Relaxed structures: BeZnGe2N4

In BeZnGe2N4, one Ge atom in 10 (site 2 of 2) was replaced by Ga, Sn or Pb. All runs used one cell of 40 atoms, in which the atoms and the lattice relaxed.

BeZnGe2N4 (I-4), relaxed in r2SCAN+rVV10:
{"group": "I-4", "cell": {"a": 4.344, "c": 8.637}, "sites": [["Be", "2d", 0, 0.5, 0.75], ["Ge", "2b", 0, 0, 0.5], ["Ge", "2c", 0, 0.5, 0.25], ["N", "8g", 0.2285, 0.7565, 0.6342], ["Zn", "2a", 0, 0, 0]]}

Ga substituting for Ge (site 2 of 2) in BeZnGe2N4 (I-4), 1 in 10, relaxed in r2SCAN:
{"group": "I-4", "cell": {"a": 9.742, "c": 8.649}, "sites": [["Be", "2a", 0, 0, 0], ["Be", "8g", 0.0994, 0.2998, 0.5018], ["Ga", "2b", 0, 0, 0.5], ["Ge", "2c", 0, 0.5, 0.25], ["Ge", "8g", 0.0981, 0.7988, 0.7494], ["Ge", "8g", 0.1006, 0.2995, 0.0007], ["N", "8g", 0.0436, 0.6434, 0.383], ["N", "8g", 0.0453, 0.1633, 0.6184], ["N", "8g", 0.0562, 0.6563, 0.8857], ["N", "8g", 0.0576, 0.1424, 0.1165], ["N", "8g", 0.2426, 0.2428, 0.3843], ["Zn", "2d", 0, 0.5, 0.75], ["Zn", "8g", 0.1002, 0.8015, 0.2505]]}

Ga substituting for Ge (site 2 of 2) in BeZnGe2N4 (I-4), 1 in 10, relaxed in PBEsol:
{"group": "I-4", "cell": {"a": 9.727, "c": 8.656}, "sites": [["Be", "2a", 0, 0, 0], ["Be", "8g", 0.0994, 0.3, 0.5016], ["Ga", "2b", 0, 0, 0.5], ["Ge", "2c", 0, 0.5, 0.25], ["Ge", "8g", 0.098, 0.7989, 0.7493], ["Ge", "8g", 0.1007, 0.2995, 0.0007], ["N", "8g", 0.0429, 0.6443, 0.3832], ["N", "8g", 0.0461, 0.1636, 0.6181], ["N", "8g", 0.0567, 0.1418, 0.1164], ["N", "8g", 0.0567, 0.6555, 0.8857], ["N", "8g", 0.2419, 0.2437, 0.3844], ["Zn", "2d", 0, 0.5, 0.75], ["Zn", "8g", 0.1002, 0.8014, 0.2505]]}

Ga substituting for Ge (site 2 of 2) in BeZnGe2N4 (I-4), 1 in 10, relaxed in r2SCAN+rVV10:
{"group": "I-4", "cell": {"a": 9.722, "c": 8.64}, "sites": [["Be", "2a", 0, 0, 0], ["Be", "8g", 0.0994, 0.2999, 0.5017], ["Ga", "2b", 0, 0, 0.5], ["Ge", "2c", 0, 0.5, 0.25], ["Ge", "8g", 0.0981, 0.7988, 0.7494], ["Ge", "8g", 0.1007, 0.2996, 0.0007], ["N", "8g", 0.0434, 0.6436, 0.3831], ["N", "8g", 0.0454, 0.1634, 0.6183], ["N", "8g", 0.0563, 0.6562, 0.8858], ["N", "8g", 0.0574, 0.1422, 0.1164], ["N", "8g", 0.2424, 0.243, 0.3843], ["Zn", "2d", 0, 0.5, 0.75], ["Zn", "8g", 0.1001, 0.8015, 0.2505]]}

Sn substituting for Ge (site 2 of 2) in BeZnGe2N4 (I-4), 1 in 10, relaxed in r2SCAN:
{"group": "I-4", "cell": {"a": 9.787, "c": 8.696}, "sites": [["Be", "2a", 0, 0, 0], ["Be", "8g", 0.0992, 0.3033, 0.5012], ["Ge", "2c", 0, 0.5, 0.25], ["Ge", "8g", 0.0998, 0.7958, 0.7537], ["Ge", "8g", 0.102, 0.3006, 0.0012], ["N", "8g", 0.0433, 0.6435, 0.3823], ["N", "8g", 0.0474, 0.1702, 0.6261], ["N", "8g", 0.0551, 0.6552, 0.8879], ["N", "8g", 0.059, 0.1427, 0.1156], ["N", "8g", 0.2408, 0.7586, 0.6147], ["Sn", "2b", 0, 0, 0.5], ["Zn", "2d", 0, 0.5, 0.75], ["Zn", "8g", 0.1005, 0.7982, 0.2449]]}

Sn substituting for Ge (site 2 of 2) in BeZnGe2N4 (I-4), 1 in 10, relaxed in PBEsol:
{"group": "I-4", "cell": {"a": 9.772, "c": 8.702}, "sites": [["Be", "2a", 0, 0, 0], ["Be", "8g", 0.0992, 0.3033, 0.5008], ["Ge", "2c", 0, 0.5, 0.25], ["Ge", "8g", 0.0999, 0.7959, 0.7537], ["Ge", "8g", 0.102, 0.3005, 0.0011], ["N", "8g", 0.0427, 0.6444, 0.3824], ["N", "8g", 0.0482, 0.1707, 0.626], ["N", "8g", 0.0555, 0.6544, 0.8879], ["N", "8g", 0.0581, 0.1422, 0.1155], ["N", "8g", 0.2407, 0.2417, 0.3855], ["Sn", "2b", 0, 0, 0.5], ["Zn", "2d", 0, 0.5, 0.75], ["Zn", "8g", 0.1004, 0.7982, 0.245]]}

Sn substituting for Ge (site 2 of 2) in BeZnGe2N4 (I-4), 1 in 10, relaxed in r2SCAN+rVV10:
{"group": "I-4", "cell": {"a": 9.769, "c": 8.684}, "sites": [["Be", "2a", 0, 0, 0], ["Be", "8g", 0.0992, 0.3033, 0.501], ["Ge", "2c", 0, 0.5, 0.25], ["Ge", "8g", 0.0998, 0.7958, 0.7537], ["Ge", "8g", 0.102, 0.3006, 0.0012], ["N", "8g", 0.0431, 0.6437, 0.3823], ["N", "8g", 0.0476, 0.1704, 0.6261], ["N", "8g", 0.0551, 0.655, 0.888], ["N", "8g", 0.0588, 0.1426, 0.1155], ["N", "8g", 0.241, 0.7588, 0.6146], ["Sn", "2b", 0, 0, 0.5], ["Zn", "2d", 0, 0.5, 0.75], ["Zn", "8g", 0.1004, 0.7982, 0.2449]]}

Pb substituting for Ge (site 2 of 2) in BeZnGe2N4 (I-4), 1 in 10, relaxed in r2SCAN:
{"group": "I-4", "cell": {"a": 9.813, "c": 8.717}, "sites": [["Be", "2a", 0, 0, 0], ["Be", "8g", 0.099, 0.3049, 0.5012], ["Ge", "2c", 0, 0.5, 0.25], ["Ge", "8g", 0.0998, 0.7942, 0.7552], ["Ge", "8g", 0.103, 0.3009, 0.0017], ["N", "8g", 0.0434, 0.6437, 0.3814], ["N", "8g", 0.0505, 0.1774, 0.6318], ["N", "8g", 0.054, 0.6546, 0.8896], ["N", "8g", 0.0598, 0.1427, 0.1156], ["N", "8g", 0.2396, 0.7595, 0.614], ["Pb", "2b", 0, 0, 0.5], ["Zn", "2d", 0, 0.5, 0.75], ["Zn", "8g", 0.1007, 0.7971, 0.2426]]}

Pb substituting for Ge (site 2 of 2) in BeZnGe2N4 (I-4), 1 in 10, relaxed in PBEsol:
{"group": "I-4", "cell": {"a": 9.797, "c": 8.723}, "sites": [["Be", "2a", 0, 0, 0], ["Be", "8g", 0.0989, 0.3048, 0.5007], ["Ge", "2c", 0, 0.5, 0.25], ["Ge", "8g", 0.0998, 0.7944, 0.7552], ["Ge", "8g", 0.103, 0.3008, 0.0016], ["N", "8g", 0.0428, 0.6446, 0.3815], ["N", "8g", 0.0513, 0.1777, 0.6316], ["N", "8g", 0.0544, 0.6537, 0.8895], ["N", "8g", 0.0588, 0.1422, 0.1154], ["N", "8g", 0.2397, 0.2405, 0.3862], ["Pb", "2b", 0, 0, 0.5], ["Zn", "2d", 0, 0.5, 0.75], ["Zn", "8g", 0.1006, 0.7971, 0.2427]]}

Pb substituting for Ge (site 2 of 2) in BeZnGe2N4 (I-4), 1 in 10, relaxed in r2SCAN+rVV10:
{"group": "I-4", "cell": {"a": 9.794, "c": 8.705}, "sites": [["Be", "2a", 0, 0, 0], ["Be", "8g", 0.099, 0.3048, 0.501], ["Ge", "2c", 0, 0.5, 0.25], ["Ge", "8g", 0.0998, 0.7942, 0.7552], ["Ge", "8g", 0.1031, 0.3008, 0.0017], ["N", "8g", 0.0432, 0.644, 0.3814], ["N", "8g", 0.0507, 0.1776, 0.6318], ["N", "8g", 0.0541, 0.6544, 0.8896], ["N", "8g", 0.0596, 0.1425, 0.1155], ["N", "8g", 0.2398, 0.7598, 0.6139], ["Pb", "2b", 0, 0, 0.5], ["Zn", "2d", 0, 0.5, 0.75], ["Zn", "8g", 0.1006, 0.7972, 0.2426]]}
